Crystal record: Mg2CdZnSe4 (R3m)

Mg2CdZnSe4 was modelled from Mg2CdZnS4 (R3m; itself made from CdS by substitution) by replacing S by Se.

Method
Our DFT code relaxed the cell in HSE06, with our DFT code's soft PAW datasets, plane waves to 420 eV, Gaussian smearing of 0.02 eV, and energies, forces and stresses corrected to twice the k-points along each axis by r2SCAN's change. A copy was also relaxed with r2SCAN (our DFT code) and the machine-learned potential SevenNet-l3i5.

Computing times, on virtual CPUs of a shared AMD EPYC server
Method | k-points | One run
HSE06 (our DFT code) | 4×4×4 | 68 s on 2 CPUs
r2SCAN (our DFT code) | 7×7×7 | 1.8 min on 1 CPU
mBJ (VASP) | 7×7×7 | not given
MS0 (VASP) | 7×7×7 | not given
B1WC (VASP) | 4×4×4 | not given
SevenNet-l3i5 | n/a | under 1 s on 1 CPU
One run is the wall time to compute the 8-atom cell from scratch, at fixed geometry with those k-points, plus any analysis of its bands, orbitals and charges, which differs between methods. Semilocal runs correct the energies, forces and stresses of HSE06 (our DFT code) for a coarse k-mesh, and a single run's time leaves them out.

The HSE06 k-mesh is coarse, which can put its gap about 0.05 eV off.

Structure
{"space_group": "R3m (No. 160, hexagonal axes)", "abc_angstrom": [4.197, 4.197, 41.222], "angles": [90, 90, 120], "sites": [["Mg", "3a", 0, 0, 0.9971], ["Mg", "3a", 0, 0, 0.5024], ["Se", "3a", 0, 0, 0.815], ["Se", "3a", 0, 0, 0.0596], ["Se", "3a", 0, 0, 0.31], ["Se", "3a", 0, 0, 0.565], ["Zn", "3a", 0, 0, 0.2501], ["Cd", "3a", 0, 0, 0.7508]]}

Stability
At 0 K, HSE06 finds no imaginary vibration at the zone centre.

Properties
Property | HSE06 | r2SCAN | SevenNet-l3i5
Band gap (eV) | 2.29 | 1.85 | n/a
Formation energy (eV/atom) | −1.102 | −1.118 | −0.942
Volume per atom (Å³) | 26.20 | 26.00 | 26.92
Bulk modulus (GPa) | n/a | n/a | 46
Harmonic-mean electron mass (m_e) | n/a | 0.157 | n/a
Harmonic-mean hole mass (m_e) | n/a | 0.46 | n/a

In HSE06 the gap is direct. PBEsol in our DFT code disagrees on the band gap, giving 1.23 eV.